Crystal record: Sr2GeSe3 (P-3m1)

This crystal was modelled from Sr2SnSe3 (P-3m1) by replacing Sn by Ge.

Method
PBEsol: plane-wave DFT (GPAW), gave the structure
HSE06: hybrid DFT (VASP), at the PBEsol geometry
PET-OMat-S: machine-learned potential, relaxed for itself
r2SCAN: meta-GGA DFT (VASP), relaxed for itself

Computing times, on virtual CPUs of a shared AMD EPYC server
Method | k-points | One run
PBEsol (GPAW) | 7×7×3 | 71 s on 2 CPUs
r2SCAN (VASP) | 7×7×3 | not given
MS0 (VASP) | 7×7×3 | not given
HSE06 (VASP) | 4×4×2 | not given
HSE12s (VASP) | 4×4×2 | not given
PET-OMat-S | n/a | under 1 s on 1 CPU
One run is the wall time to compute the 6-atom cell from scratch, at fixed geometry with those k-points, plus any analysis of its bands, orbitals and charges, which differs between methods.

Structure
Trigonal, P-3m1 (No. 164), with a = 4.253 Å, c = 10.413 Å
Se 1b (0, 0, 1/2), 2d (2/3, 1/3, 0.1458)
Sr 2d (1/3, 2/3, 0.3235)
Ge 1a (0, 0, 0)

Sr has 6 Se at 3.07 to 3.08 Å; Ge has 6 Se at 2.89 Å.

Properties
Property | PBEsol | HSE06 | PET-OMat-S | r2SCAN
Band gap (eV) | 1.42 | 2.14 | n/a | 1.77
Formation energy (eV/atom) | −1.396 | n/a | −1.391 | −1.561
Volume per atom (Å³) | 27.19 | n/a | 28.60 | 28.18
Bulk modulus (GPa) | 51 | n/a | 45 | n/a
Harmonic-mean electron mass (m_e) | 0.245 | n/a | n/a | 0.282
Shear modulus (GPa) | 31 | n/a | 28 | n/a
Debye temperature from elasticity (K) | 274 | n/a | 263 | n/a
Highest TO phonon at Γ (cm⁻¹) | 185 | n/a | 177 | 187

In PBEsol the gap is indirect; the valence edge is mainly Se p and Ge s; the conduction edge is mainly Ge p and Se s.

Stability
At 0 K, PBEsol finds a vibration that is very soft or unstable.